Relaxed structures: RbLiO

In RbLiO, one O atom in 8 was replaced by S, As or Se. All runs used one cell of 24 atoms, in which the atoms and the lattice relaxed.

RbLiO (Pnma), relaxed in HSE06:
{"group": "Pnma", "cell": {"a": 6.526, "b": 3.497, "c": 8.95}, "sites": [["Li", "4c", 0.1012, 0.75, 0.5029], ["O", "4c", 0.1879, 0.25, 0.5455], ["Rb", "4c", 0.006, 0.25, 0.1779]]}

RbLiO (Pnma), relaxed in r2SCAN+D3(BJ):
{"group": "Pnma", "cell": {"a": 6.482, "b": 3.47, "c": 8.741}, "sites": [["Li", "4c", 0.1032, 0.75, 0.501], ["O", "4c", 0.1869, 0.25, 0.5494], ["Rb", "4c", 0.0008, 0.25, 0.1799]]}

S substituting for O in RbLiO (Pnma), 1 in 8, relaxed in HSE06:
24
Lattice="0 -7.1754 0 6.6985 -3.5877 0.1147 0.1576 3.5877 9.1473" pbc="T T T"
S 4.785 -6.278 0.581
O 4.327 -2.691 0.618
Rb 0.157 -4.593 1.746
Rb 0.157 -0.789 1.746
Rb 3.458 -4.424 3.071
Rb 3.458 -0.957 3.071
O 1.376 -2.691 4.245
O 1.369 0.897 4.274
Li 0.801 -4.474 4.597
Li 0.801 -0.908 4.597
Li 6.178 -6.278 4.678
Li 6.157 -2.691 4.708
O 5.586 -8.071 5.029
O 5.586 -4.486 5.029
Rb 3.576 -6.278 6.133
Rb 3.539 -2.691 6.246
Rb 0.373 0.897 7.287
Rb 6.711 -6.278 7.714
O 2.162 -4.472 8.683
O 2.162 -0.909 8.683
Li 2.632 -2.691 9.017
Li 3.971 -4.662 9.208
Li 3.971 -0.719 9.208
Li 2.597 0.897 9.154

S substituting for O in RbLiO (Pnma), 1 in 8, relaxed in PBEsol:
24
Lattice="0 -7.1641 0 6.6364 -3.5821 0.0934 0.1293 3.5821 9.013" pbc="T T T"
Li 2.405 -2.687 0.041
S 4.749 -6.269 0.576
O 4.325 -2.687 0.621
Rb 0.143 -4.608 1.711
Rb 0.143 -0.765 1.711
Rb 3.416 -4.415 3.011
Rb 3.416 -0.958 3.011
O 1.359 -2.687 4.176
O 1.347 0.896 4.196
Li 0.791 -4.466 4.544
Li 0.791 -0.907 4.544
Li 6.083 -6.269 4.561
Li 6.066 -2.687 4.605
O 5.503 -8.057 4.951
O 5.503 -4.48 4.951
Rb 3.507 -6.269 6.036
Rb 3.483 -2.687 6.145
Rb 0.34 0.896 7.186
Rb 6.638 -6.269 7.549
O 2.11 -4.47 8.546
O 2.11 -0.903 8.546
Li 2.58 -2.687 8.904
Li 3.937 -4.657 9.035
Li 3.937 -0.716 9.035

S substituting for O in RbLiO (Pnma), 1 in 8, relaxed in r2SCAN:
24
Lattice="0 -7.167 0 6.6935 -3.5835 0.0967 0.1341 3.5835 9.08" pbc="T T T"
S 4.789 -6.271 0.556
O 4.321 -2.688 0.645
Rb 0.166 -4.599 1.742
Rb 0.166 -0.776 1.742
Rb 3.457 -4.416 3.04
Rb 3.457 -0.959 3.04
O 1.356 -2.688 4.189
O 1.349 0.896 4.217
Li 6.148 -6.271 4.621
Li 0.792 -4.467 4.566
Li 0.792 -0.909 4.566
Li 6.13 -2.688 4.653
O 5.571 -8.061 4.999
O 5.571 -4.481 4.999
Rb 3.536 -6.271 6.095
Rb 3.508 -2.688 6.197
Rb 0.346 0.896 7.212
Rb 6.677 -6.271 7.627
O 2.144 -4.471 8.595
O 2.144 -0.905 8.595
Li 2.612 -2.688 8.944
Li 3.957 -4.661 9.122
Li 3.957 -0.715 9.122
Li 2.559 0.896 9.102

S substituting for O in RbLiO (Pnma), 1 in 8, relaxed in r2SCAN+D3(BJ):
24
Lattice="0 -7.1191 0 6.6452 -3.5596 0.0856 0.1202 3.5596 8.941" pbc="T T T"
Li 2.408 -2.67 0.032
S 4.757 -6.229 0.553
O 4.311 -2.67 0.635
Rb 0.171 -4.577 1.719
Rb 0.171 -0.762 1.719
Rb 3.429 -4.386 2.987
Rb 3.429 -0.954 2.987
O 1.333 -2.67 4.108
O 1.329 0.89 4.136
Li 6.082 -6.229 4.529
Li 0.78 -4.435 4.504
Li 0.78 -0.904 4.504
Li 6.068 -2.67 4.568
O 5.52 -8.007 4.934
O 5.52 -4.452 4.934
Rb 3.486 -6.229 6.018
Rb 3.463 -2.67 6.106
Rb 0.319 0.89 7.095
Rb 6.615 -6.229 7.48
O 2.123 -4.443 8.446
O 2.123 -0.896 8.446
Li 2.58 -2.67 8.814
Li 3.931 -4.631 8.96
Li 3.931 -0.708 8.96

As substituting for O in RbLiO (Pnma), 1 in 8, spin-polarized, relaxed in HSE06:
24
Lattice="0 -7.0006 0 6.7793 -3.5003 0.2517 0.3487 3.5003 9.884" pbc="T T T"
Li 3.422 -8.193 0.349
Li 3.422 -4.058 0.349
As 4.921 -6.126 0.854
O 2.905 -2.625 1.347
Rb 0.815 -4.339 2.051
Rb 0.815 -0.911 2.051
Rb 3.751 -4.308 3.616
Rb 3.751 -0.942 3.616
O 1.583 -6.126 4.538
O 1.619 -2.625 4.85
Li 1.024 -4.376 5.022
Li 1.024 -0.875 5.022
Li 6.443 -2.625 5.147
Li 6.448 -6.126 5.306
O 5.888 -7.898 5.626
O 5.888 -4.353 5.626
Rb 3.753 -2.625 6.698
Rb 3.718 -6.126 6.782
Rb 0.297 0.875 7.629
Rb 0.399 -2.625 7.926
O 2.445 -4.356 8.899
O 2.445 -0.895 8.899
Li 2.895 -2.625 9.343
Li 2.305 0.875 9.578

As substituting for O in RbLiO (Pnma), 1 in 8, spin-polarized, relaxed in PBEsol:
24
Lattice="0 -6.9772 0 6.6839 -3.4886 0.2332 0.3207 3.4886 9.7844" pbc="T T T"
Li 3.417 -8.174 0.329
Li 3.417 -4.036 0.329
As 4.867 -6.105 0.838
O 2.865 -2.616 1.339
Rb 0.809 -4.328 2.03
Rb 0.809 -0.905 2.03
Rb 3.704 -4.297 3.566
Rb 3.704 -0.936 3.566
O 1.569 -6.105 4.484
O 1.599 -2.616 4.756
Li 1.017 -4.363 4.988
Li 1.017 -0.87 4.988
Li 6.326 -2.616 5.059
Li 6.325 -6.105 5.225
O 5.783 -7.873 5.577
O 5.783 -4.337 5.577
Rb 3.655 -2.616 6.619
Rb 3.624 -6.105 6.708
Rb 6.908 -2.616 7.776
Rb 0.336 -2.616 7.896
O 2.388 -4.341 8.782
O 2.388 -0.892 8.782
Li 2.851 -2.616 9.257
Li 2.211 0.872 9.478

As substituting for O in RbLiO (Pnma), 1 in 8, spin-polarized, relaxed in r2SCAN:
24
Lattice="0 -6.9931 0 6.7539 -3.4965 0.2373 0.3286 3.4965 9.8299" pbc="T T T"
Li 3.431 -8.187 0.33
Li 3.431 -4.051 0.33
As 4.906 -6.119 0.826
O 2.906 -2.622 1.337
Rb 0.818 -4.34 2.054
Rb 0.818 -0.905 2.054
Rb 3.744 -4.304 3.589
Rb 3.744 -0.941 3.589
O 1.577 -6.119 4.515
O 1.606 -2.622 4.785
Li 1.021 -4.37 5.005
Li 1.021 -0.874 5.005
Li 6.407 -2.622 5.101
Li 6.41 -6.119 5.258
O 5.859 -7.889 5.595
O 5.859 -4.349 5.595
Rb 3.668 -6.119 6.729
Rb 3.711 -2.622 6.661
Rb 0.269 0.874 7.58
Rb 0.329 -2.622 7.91
O 2.413 -4.353 8.833
O 2.413 -0.892 8.833
Li 2.862 -2.622 9.292
Li 2.258 0.874 9.527

As substituting for O in RbLiO (Pnma), 1 in 8, spin-polarized, relaxed in r2SCAN+D3(BJ):
24
Lattice="0 -6.9464 0 6.6706 -3.4732 0.2481 0.3442 3.4732 9.7145" pbc="T T T"
Li 3.403 -8.13 0.304
Li 3.403 -4.026 0.304
As 4.867 -6.078 0.81
O 2.915 -2.605 1.318
Rb 0.82 -4.314 2.052
Rb 0.82 -0.895 2.052
Rb 3.738 -4.276 3.538
Rb 3.738 -0.934 3.538
O 1.585 -6.078 4.464
O 1.605 -2.605 4.685
Li 1.032 -4.339 4.959
Li 1.032 -0.87 4.959
Li 6.34 -2.605 5.053
Li 6.348 -6.078 5.207
O 5.796 -7.834 5.549
O 5.796 -4.322 5.549
Rb 3.627 -6.078 6.645
Rb 3.648 -2.605 6.593
Rb 0.272 0.868 7.487
Rb 6.926 -6.078 8.147
O 2.37 -4.323 8.734
O 2.37 -0.887 8.734
Li 2.832 -2.605 9.189
Li 2.225 0.868 9.432

Se substituting for O in RbLiO (Pnma), 1 in 8, relaxed in HSE06:
24
Lattice="0 -7.1692 0 6.7519 -3.5846 0.178 0.2436 3.5846 9.337" pbc="T T T"
Li 3.708 -8.268 0.133
Li 3.708 -4.278 0.133
Se 4.903 -6.273 0.599
O 4.07 -2.688 0.824
Rb 0.368 -4.533 1.885
Rb 0.368 -0.844 1.885
Rb 3.609 -4.393 3.19
Rb 3.609 -0.983 3.19
O 1.442 -2.688 4.286
O 1.445 0.896 4.356
Li 0.882 -4.465 4.7
Li 0.882 -0.912 4.7
Li 6.313 -6.273 4.867
Li 6.279 -2.688 4.857
O 5.711 -8.066 5.18
O 5.711 -4.48 5.18
Rb 3.695 -6.273 6.229
Rb 3.619 -2.688 6.38
Rb 0.487 0.896 7.323
Rb 6.715 -6.273 8.116
O 2.209 -4.45 8.794
O 2.209 -0.927 8.794
Li 2.682 -2.688 9.097
Li 2.567 0.896 9.304

Se substituting for O in RbLiO (Pnma), 1 in 8, relaxed in PBEsol:
24
Lattice="0 -7.1738 0 6.6969 -3.5869 0.1272 0.1764 3.5869 9.1486" pbc="T T T"
Li 2.31 -2.69 0.048
Se 4.868 -6.277 0.537
O 4.157 -2.69 0.768
Rb 0.266 -4.591 1.821
Rb 0.266 -0.79 1.821
Rb 3.521 -4.398 3.079
Rb 3.521 -0.982 3.079
O 1.408 -2.69 4.205
O 1.403 0.897 4.27
Li 0.85 -4.466 4.62
Li 0.85 -0.914 4.62
Li 6.201 -6.277 4.677
Li 6.171 -2.69 4.699
O 5.608 -8.069 5.029
O 5.608 -4.486 5.029
Rb 3.616 -6.277 6.078
Rb 3.565 -2.69 6.23
Rb 0.459 0.897 7.197
Rb 6.65 -6.277 7.828
O 2.119 -4.463 8.658
O 2.119 -0.917 8.658
Li 2.598 -2.69 8.969
Li 3.912 -4.698 9.205
Li 3.912 -0.683 9.205

Se substituting for O in RbLiO (Pnma), 1 in 8, relaxed in r2SCAN:
24
Lattice="0 -7.169 0 6.7406 -3.5845 0.1443 0.199 3.5845 9.245" pbc="T T T"
Li 3.735 -8.275 0.096
Li 3.735 -4.271 0.096
Se 4.896 -6.273 0.564
O 4.109 -2.688 0.81
Rb 0.333 -4.567 1.855
Rb 0.333 -0.809 1.855
Rb 3.576 -4.396 3.146
Rb 3.576 -0.981 3.146
O 1.412 -2.688 4.24
O 1.412 0.896 4.297
Li 0.858 -4.463 4.66
Li 0.858 -0.914 4.66
Li 6.26 -6.273 4.774
Li 6.233 -2.688 4.775
O 5.675 -8.065 5.121
O 5.675 -4.481 5.121
Rb 3.634 -6.273 6.181
Rb 3.582 -2.688 6.306
Rb 0.447 0.896 7.245
Rb 6.688 -6.273 7.934
O 2.173 -4.457 8.696
O 2.173 -0.919 8.696
Li 2.644 -2.688 9.014
Li 2.521 0.896 9.239

Se substituting for O in RbLiO (Pnma), 1 in 8, relaxed in r2SCAN+D3(BJ):
24
Lattice="0 -7.1263 0 6.6823 -3.5632 0.1322 0.1837 3.5632 9.112" pbc="T T T"
Se 4.85 -6.236 0.58
O 4.107 -2.672 0.787
Rb 0.337 -4.556 1.822
Rb 0.337 -0.788 1.822
Rb 3.542 -4.369 3.107
Rb 3.542 -0.976 3.107
O 1.388 -2.672 4.171
O 1.388 0.891 4.217
Li 0.842 -4.435 4.603
Li 0.842 -0.909 4.603
Li 6.183 -6.236 4.691
Li 6.16 -2.672 4.696
O 5.616 -8.017 5.069
O 5.616 -4.454 5.069
Rb 3.565 -6.236 6.118
Rb 3.521 -2.672 6.222
Rb 0.4 0.891 7.137
Rb 6.615 -6.236 7.771
O 2.155 -4.434 8.539
O 2.155 -0.91 8.539
Li 2.61 -2.672 8.886
Li 2.492 0.891 9.102
Li 3.908 -4.663 9.183
Li 3.908 -0.682 9.183
